MnFeNi2P2 (Pmn21)

The starting structure is that of MnCoP (Pnma), with Co replaced by Ni and half of the Mn replaced by Fe in one ordered arrangement.

How was it computed?
We optimised the atoms and lattice with plane-wave PBEsol in Quantum ESPRESSO, keeping the symmetry. For comparison we relaxed it with the machine-learned potential PET-OMat-S.

Computing times, on virtual CPUs of a shared server
Method | k-points | One run
PBEsol (Quantum ESPRESSO) | 9×6×5 | 4.5 min on 16 CPUs
PET-OMat-S | n/a | under 1 s on 1 CPU
One run is the wall time to compute the 12-atom cell from scratch, at fixed geometry with those k-points, plus any analysis of its bands, orbitals and charges, which differs between methods.

The density of states is a broadened average over interpolated bands, and can be 20% or more from the value at the Fermi level itself. The formation energy's elemental references include antiferromagnetic fcc Mn and orthorhombic P. The spins were started parallel, and another order may lie lower.

What does the calculation predict?
Formation energy (eV/atom): PBEsol gives −0.591, PET-OMat-S gives −0.528
Spin moment per atom (μB): PBEsol gives 0.48
Volume per atom (Å³): PBEsol gives 10.65, PET-OMat-S gives 11.15
Bulk modulus (GPa): PET-OMat-S gives 181
Density of states within 0.4 eV of E_F (states/eV per atom): PBEsol gives 0.68

It has no band gap in PBEsol, and the states at the Fermi level are mainly Fe d, Mn d and Ni d.

What is known of its stability?
At 0 K, PET-OMat-S finds no imaginary vibration in a supercell of 24 atoms.

Where are the atoms?
The crystal is orthorhombic (Pmn21). Its primitive cell in extended XYZ format, in Å:
12
Lattice="-3.4675 0 0 0 -5.5362 0 0 0 6.6571" pbc="T T T"
P -1.734 -5.493 4.15
P 0 -2.788 2.52
P -1.734 -2.748 5.848
P 0 -0.044 0.822
Mn -1.734 -4.328 2.214
Mn 0 -1.208 5.543
Fe 0 -4.006 4.417
Fe -1.734 -1.53 1.089
Ni -1.734 -2.162 3.768
Ni 0 -0.616 2.902
Ni -1.734 -4.92 6.23
Ni 0 -3.374 0.439